TiNiZn4Cd2 (P4/mmm)

This crystal was derived from MnNiZn6 (P4/mmm) by replacing 33.3% of the Zn by Cd in an ordered pattern, then replacing Mn by Ti.

We optimised the atoms and lattice with plane-wave PBEsol in VASP, keeping the symmetry. For comparison we relaxed it with the machine-learned potential MACE-MPA-0.

Computing times, on virtual CPUs of a shared Intel Xeon server
Method | k-points | One run
PBEsol (VASP) | 7×7×9 | 2.4 min on 1 CPU
MACE-MPA-0 | n/a | under 1 s on 1 CPU
One run is the wall time to compute the 8-atom cell from scratch, at fixed geometry with those k-points, plus any analysis of its bands, orbitals and charges, which differs between methods.

The properties listed below are for a state with no moment on Ni. Optical values are for the mean permittivity over polarisations, from direct transitions, broadened by 0.1 eV or more, and lack excitons, local fields and phonons. They have a k-mesh of their own (12×12×14), which can leave them a few per cent off. Free electrons have Gaussian fillings of 0.2 eV here, and an assumed damping of 0.1 eV. In tests on known metals, the reflectance of orange or red light was typically 5 points off, but up to 30 in coloured ones such as copper and gold. In tests on known crystals, the index and extinction at 193 nm were typically 0.1 off, and at times 0.6. The density of states is a broadened average over interpolated bands, and can be 20% or more from the value at the Fermi level itself.

Tetragonal, P4/mmm (No. 123), with a = 5.878 Å, c = 3.496 Å
Ti 1a (0, 0, 0)
Ni 1c (1/2, 1/2, 0)
Cd 2f (0, 1/2, 0)
Zn 4k (0.267, 0.267, 1/2)

Formation energy (eV/atom): PBEsol gives −0.043, MACE-MPA-0 gives −0.024
Volume per atom (Å³): PBEsol gives 15.10, MACE-MPA-0 gives 15.89
Reflectance at 589 nm (%): PBEsol gives 63.4
Refractive index at 589 nm: PBEsol gives 4.06
Extinction coefficient at 193 nm: PBEsol gives 2.15
Bulk modulus (GPa): MACE-MPA-0 gives 91
Density of states at E_F (states/eV per atom): PBEsol gives 0.41

It has no band gap in PBEsol.

At 0 K, MACE-MPA-0 finds no imaginary vibration in a supercell of 64 atoms.